Crystal record: Mg2H4MoWO10 (P1)

This crystal was built from MgH2MoO5 (P-1) by replacing 50% of the Mo by W in an ordered pattern.

The geometry is from PBEsol (VASP, 520 eV cutoff). Single-point runs followed with the hybrid PBE0@PBE (GPAW). Values from the machine-learned potential PET-OMAD-S follow a separate relaxation.

Computing times, on virtual CPUs of a shared server
Method | k-points | One run
PBEsol (VASP) | 4×4×3 | not given
r2SCAN (VASP) | 4×4×3 | not given
PBE0@PBE (GPAW) | 2×2×2 | 2.2 min on 4 CPUs
PET-OMAD-S | n/a | under 1 s on 1 CPU
One run is the wall time to compute the 18-atom cell from scratch, at fixed geometry with those k-points, plus any analysis of its bands, orbitals and charges, which differs between methods.

Spin-orbit coupling is left out of the properties listed below, though the crystal holds W.

The crystal is triclinic (P1). Its primitive cell in fractional coordinates:
a, b, c = 5.664, 5.8, 6.893 Å; α, β, γ = 100.27°, 95.68°, 105.9°
H 0.0809 0.6028 0.1883
H 0.9201 0.3988 0.8137
H 0.8757 0.3495 0.1884
H 0.1267 0.6509 0.8117
O 0.3844 0.358 0.1249
O 0.6135 0.6402 0.8768
O 0.3501 0.8573 0.1763
O 0.6507 0.1474 0.8242
O 0.338 0.2262 0.5031
O 0.657 0.7716 0.4942
O 0.9162 0.031 0.1934
O 0.0864 0.9673 0.8023
O 0.0907 0.4707 0.7866
O 0.9104 0.5296 0.2147
Mg 0.6412 0.7062 0.1947
Mg 0.3585 0.2924 0.8062
W 0.7519 0.8828 0.7527
Mo 0.2477 0.1172 0.2476

Band gap (eV): PBEsol gives 4.15, PBE0@PBE gives 6.78
Formation energy (eV/atom): PBEsol gives −1.989
Volume per atom (Å³): PBEsol gives 11.76, PET-OMAD-S gives 11.81
Bulk modulus (GPa): PET-OMAD-S gives 55

In PBEsol the gap is indirect; the valence edge is mainly O p; the conduction edge is mainly Mo d and O p.

At 0 K, PET-OMAD-S finds no imaginary vibration at the zone centre.